Crystal record: ScTi2As (Cmcm)

ScTi2As was modelled from ScZr2As (Cmcm) by replacing Zr by Ti.

The geometry is from r2SCAN (our DFT code, 500 eV cutoff) under symmetry constraints. Values from the hybrid HSE06 (our DFT code), PBEsol (our DFT code) and the machine-learned potential MACE-MPA-0 follow a separate relaxation.

Computing times, on virtual CPUs of a shared AMD EPYC server
Method | k-points | One run
r2SCAN (our DFT code) | 10×10×4 | 82 s on 2 CPUs
PBEsol (our DFT code) | 10×10×4 | 87 s on 1 CPU
r2SCAN+SOC (VASP) | 10×10×4 | not given
r2SCAN+D3(BJ) (our DFT code) | 10×10×4 | 91 s on 1 CPU
HSE06 (our DFT code) | 8×8×3 | 70 s on 8 CPUs
MACE-MPA-0 | n/a | under 1 s on 1 CPU
PBEsol+DMFT (w2dynamics) | 10×10×4 | not given
One run is the wall time to compute the 8-atom cell from scratch, at fixed geometry with those k-points, plus any analysis of its bands, orbitals and charges, which differs between methods. DMFT's k-points and times are for primitive cells, which can have fewer atoms, and one run covers its bands and all the iterations of its loop.

r2SCAN tends to overstate a metal's moments. HSE06 tends to make a metal's bands too wide and its moments too large, so a GGA is often nearer to measurement. The density of states is a broadened average over interpolated bands, and can be 20% or more from the value at the Fermi level itself. The spins were started parallel, and another order may lie lower.

The crystal is orthorhombic (Cmcm). Its primitive cell in extended XYZ format, in Å:
8
Lattice="1.7974 -5.0385 0 1.7974 5.0385 0 0 0 8.0024" pbc="T T T"
Sc 1.797 -4.477 2.001
Sc 1.797 4.477 6.002
As 1.797 2.698 2.001
As 1.797 -2.698 6.002
Ti 1.797 -1.436 0.356
Ti 1.797 1.436 7.647
Ti 1.797 1.436 4.357
Ti 1.797 -1.436 3.645

Formation energy (eV/atom): r2SCAN gives −0.758, HSE06 gives −0.780, PBEsol gives −0.698, MACE-MPA-0 gives −0.663
Spin moment per atom (μB): r2SCAN gives 0.40, HSE06 gives 0.44, PBEsol gives 0.07
Volume per atom (Å³): r2SCAN gives 18.12, HSE06 gives 18.00, PBEsol gives 17.41, MACE-MPA-0 gives 17.80
Bulk modulus (GPa): r2SCAN gives 107, PBEsol gives 114, MACE-MPA-0 gives 115
Density of states at E_F (states/eV per atom): r2SCAN gives 0.59, HSE06 gives 0.34, PBEsol gives 1.20
Shear modulus (GPa): r2SCAN gives 67, PBEsol gives 55, MACE-MPA-0 gives 56

It has no band gap in r2SCAN, and the states at the Fermi level are mainly Ti d. It has none in HSE06 either. OFR2 in the program VASP has no result, as it failed a test of convergence. Dynamical mean-field theory (PBEsol+DMFT in w2dynamics; U = 3.7 eV and J = 0.57 eV on Ti d; a static U of 2 eV on As p) describes the paramagnet at 600 K. Such results depend on U and J, and some true Mott insulators stay metals. The paramagnet is a Fermi liquid. It has a mass enhancement of 1.2 and no large unscreened d moment.

At 0 K, PBEsol finds no imaginary vibration at the zone centre.